Relaxed structures: NaNiO2

Films of NaNiO2 were cut with (010) or (110) faces. Each has the bulk's composition, and bare surfaces. Indices refer to the conventional cell of the ordered crystal (P21/c). The in-plane lattice was held at the bulk's, and all atoms relaxed.

NaNiO2 (P21/c), spin-polarized, relaxed in HSE06:
{"group": "P2_1/c", "cell": {"a": 5.444, "b": 3.0, "c": 4.972, "beta": 106.03}, "sites": [["Na", "2a", 0, 0, 0], ["Ni", "2d", 0.5, 0, 0.5], ["O", "4e", 0.3082, 0.0492, 0.7616]]}

NaNiO2 (P21/c), spin-polarized, relaxed in r2SCAN+rVV10:
{"group": "P2_1/c", "cell": {"a": 5.395, "b": 2.992, "c": 4.99, "beta": 106.52}, "sites": [["Na", "2a", 0, 0, 0], ["Ni", "2d", 0.5, 0, 0.5], ["O", "4e", 0.3057, 0.0441, 0.7621]]}

The (010) surface of NaNiO2 (P21/c), 13.5 Å film, spin-polarized, relaxed in HSE06:
36
Lattice="4.9718 0.0176 0 -1.5212 5.2263 0 0 0 25.3109" pbc="T T F"
Na 0.657 5.11 6.498
O 0.577 1.539 6.816
Ni 3.902 2.519 6.883
O 2.255 3.498 6.854
O 2.916 1.4 8.128
Ni 1.433 2.474 8.146
Na 3.158 5.134 8.108
O -0.127 3.518 8.296
O 0.583 1.494 9.594
Na 0.742 5.126 9.649
Ni 3.993 2.513 9.669
O 2.363 3.469 9.67
O 3.186 1.542 11.074
Ni 1.597 2.544 11.144
Na 3.327 5.174 11.14
O 0.027 3.58 11.245
O 0.816 1.593 12.574
Na 2.486 0.009 12.655
Ni -0.761 2.613 12.655
O 2.634 3.651 12.737
O 3.424 1.664 14.066
Na 0.124 0.07 14.171
Ni 1.853 2.7 14.167
O 0.265 3.702 14.237
O 1.088 1.775 15.641
Ni -0.542 2.731 15.642
Na 2.709 0.118 15.661
O 2.868 3.75 15.717
O 3.577 1.726 17.015
Na 0.292 0.11 17.203
Ni 2.018 2.77 17.165
O 0.535 3.844 17.183
Ni -0.451 2.725 18.428
O 1.196 1.746 18.457
O 2.873 3.705 18.495
Na 2.794 0.134 18.813

The (010) surface of NaNiO2 (P21/c), 13.5 Å film, spin-polarized, relaxed in PBEsol:
36
Lattice="5.0272 -0.0001 0 -1.5565 5.1655 0 0 0 25.3109" pbc="T T F"
Na 0.65 5.052 6.379
O 0.502 1.588 6.741
O 2.355 3.435 6.792
Ni 3.945 2.494 6.879
O 2.932 1.371 8.073
Ni 1.451 2.463 8.121
Na 3.189 5.086 8.071
O -0.128 3.502 8.27
O 0.598 1.496 9.585
O 2.393 3.429 9.647
Na 0.75 5.083 9.647
Ni 4.051 2.502 9.672
O 3.228 1.528 11.084
Ni 1.62 2.522 11.14
Na 3.351 5.106 11.132
O 0.016 3.537 11.224
O 0.826 1.582 12.587
Na 2.514 0 12.655
Ni -0.778 2.583 12.655
O 2.645 3.583 12.724
O 3.454 1.628 14.087
Na 0.119 0.059 14.179
Ni 1.851 2.643 14.171
O 0.242 3.637 14.227
Ni -0.58 2.663 15.639
Na 2.72 0.083 15.664
O 1.077 1.736 15.664
O 2.872 3.669 15.726
O 3.599 1.664 17.041
Na 0.282 0.079 17.24
Ni 2.02 2.702 17.19
O 0.538 3.795 17.237
Ni -0.475 2.672 18.432
O 1.116 1.73 18.519
O 2.969 3.577 18.57
Na 2.821 0.113 18.931

The (010) surface of NaNiO2 (P21/c), 13.5 Å film, spin-polarized, relaxed in r2SCAN:
36
Lattice="5.0044 0.0082 0 -1.541 5.194 0 0 0 25.3109" pbc="T T F"
Na 0.668 5.08 6.457
O 0.561 1.549 6.786
O 2.327 3.477 6.83
Ni 3.948 2.504 6.878
O 2.955 1.388 8.118
Ni 1.461 2.471 8.138
Na 3.191 5.108 8.103
O -0.111 3.521 8.278
O 0.605 1.487 9.595
Ni 4.037 2.506 9.673
O 2.39 3.462 9.665
Na 0.754 5.104 9.654
O 3.217 1.524 11.089
Ni 1.616 2.533 11.145
Na 3.346 5.138 11.139
O 0.025 3.569 11.232
O 0.824 1.576 12.581
Na 2.502 0.004 12.655
Ni -0.77 2.597 12.655
O 2.639 3.626 12.73
O 3.439 1.633 14.079
Na 0.117 0.064 14.172
Ni 1.847 2.669 14.166
O 0.247 3.678 14.222
O 1.074 1.74 15.646
Ni -0.573 2.696 15.638
Na 2.709 0.098 15.657
O 2.859 3.715 15.716
O 3.574 1.681 17.033
Na 0.272 0.094 17.208
Ni 2.002 2.732 17.173
O 0.508 3.814 17.193
Ni -0.485 2.698 18.433
O 1.137 1.726 18.481
O 2.902 3.653 18.525
Na 2.795 0.122 18.854

The (010) surface of NaNiO2 (P21/c), 13.5 Å film, spin-polarized, relaxed in r2SCAN+rVV10:
36
Lattice="4.9905 0.0055 0 -1.5395 5.17 0 0 0 25.3109" pbc="T T F"
Na 0.67 5.06 6.473
O 0.569 1.542 6.802
O 2.326 3.467 6.843
Ni 3.945 2.495 6.889
O 2.957 1.384 8.137
Na 3.186 5.087 8.122
Ni 1.464 2.464 8.153
O -0.105 3.514 8.291
O 0.609 1.482 9.607
Ni 4.029 2.497 9.682
O 2.388 3.455 9.673
Na 0.754 5.084 9.667
O 3.211 1.515 11.095
Na 3.337 5.114 11.144
Ni 1.614 2.524 11.152
O 0.025 3.559 11.237
O 0.822 1.564 12.584
Na 2.495 0.003 12.655
Ni -0.77 2.585 12.655
O 2.629 3.612 12.727
O 3.426 1.616 14.074
Na 0.114 0.061 14.167
Ni 1.837 2.651 14.159
O 0.24 3.66 14.216
Na 2.697 0.091 15.644
O 1.063 1.72 15.638
Ni -0.578 2.679 15.629
O 2.842 3.694 15.703
O 3.556 1.661 17.02
Na 0.265 0.089 17.189
Ni 1.987 2.711 17.158
O 0.494 3.792 17.174
Ni -0.494 2.68 18.422
O 1.125 1.708 18.467
O 2.882 3.634 18.509
Na 2.781 0.116 18.838

The (110) surface of NaNiO2 (P21/c), 11.7 Å film, spin-polarized, relaxed in HSE06:
36
Lattice="4.9718 0.0152 0 -1.5213 6.0262 0 0 0 24.1565" pbc="T T F"
Na 2.778 0.843 6.608
O 0.212 4.877 6.579
Ni 1.828 4.051 7.042
O 3.448 3.089 7.47
O 2.817 5.599 7.648
Na 0.09 1.622 8.13
Ni -0.679 4.629 8.159
O 0.885 3.779 8.795
O 1.681 0.166 9.019
Na 2.55 2.318 9.469
Ni 1.792 5.357 9.477
O 3.357 4.442 9.896
O 4.189 0.883 10.179
Ni 0.783 0.056 10.783
Na 0.024 3.074 10.769
O 0.84 5.292 11.393
O 1.672 1.739 11.66
Ni 3.258 0.816 12.078
Na 2.497 3.829 12.078
O 3.322 5.919 12.496
O 4.154 2.365 12.763
Ni 0.761 1.56 13.373
Na -0.001 4.568 13.388
O 2.327 0.748 13.977
O 1.638 3.215 14.261
Ni 3.203 2.3 14.68
Na 2.445 5.34 14.687
O -0.137 1.45 15.137
O -0.862 3.863 15.362
Ni 0.702 3.013 15.998
Na -0.067 6.02 16.027
O 2.178 2.058 16.508
O 1.546 4.568 16.687
Ni 3.166 3.606 17.115
Na 3.738 0.788 17.549
O -0.189 2.765 17.577

The (110) surface of NaNiO2 (P21/c), 11.7 Å film, spin-polarized, relaxed in PBEsol:
36
Lattice="5.0272 -0.0001 0 -1.5565 5.9783 0 0 0 24.1565" pbc="T T F"
Na 2.707 0.746 6.595
O 0.242 4.648 6.591
Ni 1.785 3.889 7.099
O 3.331 2.932 7.444
O 2.78 5.444 7.608
Na 0.022 1.556 8.096
Ni -0.748 4.501 8.165
O 0.852 3.688 8.804
O 1.66 0.12 9.038
Na 2.524 2.225 9.497
Ni 1.762 5.275 9.489
O 3.357 4.356 9.88
O 4.212 0.85 10.172
Ni 0.783 0.04 10.771
Na -0.007 3.021 10.784
O 0.849 5.238 11.377
O 1.669 1.707 11.686
Ni 3.292 0.799 12.078
Na 2.514 3.788 12.078
O 3.358 5.868 12.47
O 4.178 2.337 12.779
Ni 0.774 1.557 13.385
Na 0.007 4.554 13.373
O 2.371 0.747 13.984
O 1.67 3.219 14.276
Ni 3.265 2.3 14.667
Na 2.503 5.35 14.66
O -0.103 1.478 15.118
O -0.852 3.888 15.353
Ni 0.748 3.074 15.992
Na 1.535 0.041 16.061
O 2.247 2.132 16.548
O 1.697 4.643 16.713
Ni 3.242 3.687 17.058
Na 3.876 0.851 17.562
O -0.242 2.928 17.565

The (110) surface of NaNiO2 (P21/c), 11.7 Å film, spin-polarized, relaxed in r2SCAN:
36
Lattice="5.0044 0.0071 0 -1.541 5.9995 0 0 0 24.1565" pbc="T T F"
Na 2.738 0.794 6.61
O 0.222 4.753 6.576
Ni 1.797 3.949 7.061
O 3.383 2.997 7.467
O 2.787 5.513 7.64
Na 0.052 1.583 8.112
Ni -0.724 4.551 8.164
O 0.854 3.707 8.799
O 1.668 0.144 9.014
Na 2.529 2.265 9.489
Ni 1.773 5.31 9.482
O 3.351 4.385 9.9
O 4.206 0.881 10.178
Ni 0.781 0.048 10.778
Na 0.003 3.046 10.778
O 0.843 5.249 11.381
O 1.671 1.731 11.664
Ni 3.278 0.806 12.078
Na 2.508 3.806 12.078
O 3.344 5.881 12.493
O 4.172 2.363 12.776
Ni 0.77 1.558 13.379
Na 0.008 4.56 13.378
O 2.35 0.732 13.979
O 1.664 3.227 14.257
Ni 3.242 2.302 14.675
Na 2.486 5.347 14.668
O -0.116 1.461 15.143
O -0.844 3.898 15.357
Na 1.5 0.022 16.044
Ni 0.735 3.054 15.992
O 2.228 2.099 16.517
O 1.632 4.615 16.69
Ni 3.219 3.663 17.096
Na 3.818 0.819 17.547
O -0.211 2.852 17.58

The (110) surface of NaNiO2 (P21/c), 11.7 Å film, spin-polarized, relaxed in r2SCAN+rVV10:
36
Lattice="4.9905 0.0048 0 -1.5395 5.9731 0 0 0 24.1565" pbc="T T F"
Na 2.729 0.8 6.628
O 0.212 4.735 6.59
Ni 1.785 3.928 7.072
O 3.372 2.975 7.483
O 2.773 5.488 7.654
Na 0.054 1.577 8.123
Ni -0.726 4.53 8.177
O 0.849 3.684 8.81
O 1.662 0.143 9.02
Na 2.519 2.251 9.499
Ni 1.765 5.283 9.491
O 3.339 4.359 9.911
O 4.195 0.879 10.184
Ni 0.779 0.047 10.782
Na 0.001 3.032 10.783
O 0.838 5.219 11.382
O 1.665 1.725 11.661
Ni 3.269 0.801 12.078
Na 2.499 3.788 12.078
O 3.332 5.851 12.496
O 4.16 2.356 12.774
Ni 0.768 1.551 13.374
Na 0.006 4.539 13.373
O 2.342 0.723 13.972
O 1.659 3.216 14.246
Ni 3.233 2.292 14.666
Na 2.478 5.324 14.658
O -0.115 1.455 15.137
O -0.842 3.887 15.346
Na 1.492 0.021 16.034
Ni 0.733 3.041 15.979
O 2.225 2.088 16.502
O 1.626 4.6 16.674
Ni 3.213 3.647 17.085
Na 3.809 0.802 17.529
O -0.204 2.836 17.566
